Relaxed structures: MgVAsO6

Hydrostatic pressure was applied to MgVAsO6. The atoms and the lattice relaxed at each pressure.

MgVAsO6 (Cm), unstable to distortion according to a learned potential, relaxed in PBEsol (Quantum ESPRESSO):
{"group": "Cm", "cell": {"a": 9.662, "b": 3.619, "c": 6.615, "beta": 102.6}, "sites": [["As", "2a", 0.2319, 0, 0.1868], ["Mg", "2a", 0.4876, 0.5, 0.4748], ["O", "2a", 0.0667, 0, 0.2248], ["O", "2a", 0.1373, 0.5, 0.6201], ["O", "2a", 0.2502, 0.5, 0.1159], ["O", "2a", 0.2606, 0, 0.9157], ["O", "2a", 0.3744, 0, 0.3919], ["O", "2a", 0.4203, 0.5, 0.7458], ["V", "2a", 0.2711, 0.5, 0.824]]}

MgVAsO6 (Cm), unstable to distortion according to a learned potential, relaxed in optB88-vdW (CP2K):
{"group": "Cm", "cell": {"a": 9.209, "b": 3.572, "c": 6.676, "beta": 110.56}, "sites": [["As", "2a", 0.1985, 0, 0.1615], ["Mg", "2a", 0.4916, 0.5, 0.4843], ["O", "2a", 0.0245, 0, 0.1992], ["O", "2a", 0.1587, 0.5, 0.6184], ["O", "2a", 0.2003, 0.5, 0.0722], ["O", "2a", 0.2979, 0, 0.9421], ["O", "2a", 0.3536, 0, 0.3973], ["O", "2a", 0.4657, 0.5, 0.7764], ["V", "2a", 0.3093, 0.5, 0.8486]]}

MgVAsO6 (Cm), at 1.5 GPa, relaxed in r2SCAN (VASP):
{"group": "Cm", "cell": {"a": 9.073, "b": 3.513, "c": 6.552, "beta": 110.91}, "sites": [["As", "2a", 0.1983, 0, 0.158], ["Mg", "2a", 0.4926, 0.5, 0.4831], ["O", "2a", 0.0247, 0, 0.1974], ["O", "2a", 0.1582, 0.5, 0.6173], ["O", "2a", 0.1983, 0.5, 0.0757], ["O", "2a", 0.2955, 0, 0.945], ["O", "2a", 0.3536, 0, 0.3952], ["O", "2a", 0.468, 0.5, 0.7771], ["V", "2a", 0.3109, 0.5, 0.8512]]}

MgVAsO6 (Cm), at 1.5 GPa, relaxed in PBEsol (Quantum ESPRESSO):
{"group": "Cm", "cell": {"a": 9.155, "b": 3.561, "c": 6.486, "beta": 114.83}, "sites": [["As", "2a", 0.3176, 0.5, 0.8643], ["Mg", "2a", 0.0146, 0, 0.5157], ["O", "2a", 0.0141, 0, 0.1955], ["O", "2a", 0.151, 0.5, 0.6057], ["O", "2a", 0.2006, 0.5, 0.0584], ["O", "2a", 0.3039, 0, 0.9366], ["O", "2a", 0.3349, 0, 0.3879], ["O", "2a", 0.482, 0.5, 0.7999], ["V", "2a", 0.1813, 0, 0.136]]}

MgVAsO6 (Cm), at 1.5 GPa, relaxed in optB88-vdW (CP2K):
{"group": "Cm", "cell": {"a": 9.168, "b": 3.558, "c": 6.627, "beta": 111.66}, "sites": [["As", "2a", 0.3057, 0.5, 0.8431], ["Mg", "2a", 0.0077, 0, 0.514], ["O", "2a", 0.0285, 0, 0.2175], ["O", "2a", 0.1483, 0.5, 0.6015], ["O", "2a", 0.2006, 0.5, 0.0571], ["O", "2a", 0.3034, 0, 0.9325], ["O", "2a", 0.3395, 0, 0.3839], ["O", "2a", 0.4795, 0.5, 0.8026], ["V", "2a", 0.1869, 0, 0.1478]]}

MgVAsO6 (Cm), at 3 GPa, relaxed in r2SCAN (VASP):
{"group": "Cm", "cell": {"a": 9.039, "b": 3.501, "c": 6.509, "beta": 111.74}, "sites": [["As", "2a", 0.305, 0.5, 0.8456], ["Mg", "2a", 0.0074, 0, 0.5158], ["O", "2a", 0.0271, 0, 0.218], ["O", "2a", 0.148, 0.5, 0.6037], ["O", "2a", 0.2032, 0.5, 0.0543], ["O", "2a", 0.3047, 0, 0.928], ["O", "2a", 0.3403, 0, 0.385], ["O", "2a", 0.4783, 0.5, 0.8035], ["V", "2a", 0.1861, 0, 0.1462]]}

MgVAsO6 (Cm), at 3 GPa, relaxed in PBEsol (Quantum ESPRESSO):
{"group": "Cm", "cell": {"a": 9.135, "b": 3.552, "c": 6.449, "beta": 115.12}, "sites": [["As", "2a", 0.3185, 0.5, 0.8651], ["Mg", "2a", 0.0146, 0, 0.515], ["O", "2a", 0.0125, 0, 0.194], ["O", "2a", 0.1512, 0.5, 0.6038], ["O", "2a", 0.2004, 0.5, 0.0591], ["O", "2a", 0.3041, 0, 0.9369], ["O", "2a", 0.3349, 0, 0.3908], ["O", "2a", 0.4826, 0.5, 0.7994], ["V", "2a", 0.1812, 0, 0.136]]}

MgVAsO6 (Cm), at 3 GPa, relaxed in optB88-vdW (CP2K):
{"group": "Cm", "cell": {"a": 9.135, "b": 3.546, "c": 6.582, "beta": 112.26}, "sites": [["As", "2a", 0.3081, 0.5, 0.8454], ["Mg", "2a", 0.0075, 0, 0.5133], ["O", "2a", 0.0246, 0, 0.2138], ["O", "2a", 0.1496, 0.5, 0.6], ["O", "2a", 0.1996, 0.5, 0.0567], ["O", "2a", 0.3056, 0, 0.9352], ["O", "2a", 0.3384, 0, 0.3865], ["O", "2a", 0.4818, 0.5, 0.8029], ["V", "2a", 0.1848, 0, 0.1462]]}

MgVAsO6 (Cm), at 4.5 GPa, relaxed in r2SCAN (VASP):
{"group": "Cm", "cell": {"a": 9.072, "b": 3.512, "c": 6.408, "beta": 114.53}, "sites": [["As", "2a", 0.3166, 0.5, 0.862], ["Mg", "2a", 0.0133, 0, 0.5156], ["O", "2a", 0.0132, 0, 0.1981], ["O", "2a", 0.152, 0.5, 0.6057], ["O", "2a", 0.2006, 0.5, 0.0555], ["O", "2a", 0.3064, 0, 0.9342], ["O", "2a", 0.3361, 0, 0.3912], ["O", "2a", 0.4808, 0.5, 0.7997], ["V", "2a", 0.181, 0, 0.1379]]}

MgVAsO6 (Cm), at 4.5 GPa, relaxed in PBEsol (Quantum ESPRESSO):
{"group": "Cm", "cell": {"a": 9.118, "b": 3.543, "c": 6.417, "beta": 115.33}, "sites": [["As", "2a", 0.3192, 0.5, 0.8652], ["Mg", "2a", 0.0144, 0, 0.5143], ["O", "2a", 0.0115, 0, 0.1933], ["O", "2a", 0.1513, 0.5, 0.6021], ["O", "2a", 0.2001, 0.5, 0.0594], ["O", "2a", 0.3043, 0, 0.9371], ["O", "2a", 0.3349, 0, 0.3934], ["O", "2a", 0.4831, 0.5, 0.7989], ["V", "2a", 0.1813, 0, 0.1363]]}

MgVAsO6 (Cm), at 4.5 GPa, relaxed in optB88-vdW (CP2K):
{"group": "Cm", "cell": {"a": 9.122, "b": 3.544, "c": 6.522, "beta": 113.29}, "sites": [["As", "2a", 0.3121, 0.5, 0.8506], ["Mg", "2a", 0.0094, 0, 0.5126], ["O", "2a", 0.0189, 0, 0.2064], ["O", "2a", 0.1509, 0.5, 0.599], ["O", "2a", 0.1989, 0.5, 0.0577], ["O", "2a", 0.3061, 0, 0.9369], ["O", "2a", 0.3371, 0, 0.3907], ["O", "2a", 0.4836, 0.5, 0.8023], ["V", "2a", 0.183, 0, 0.1439]]}
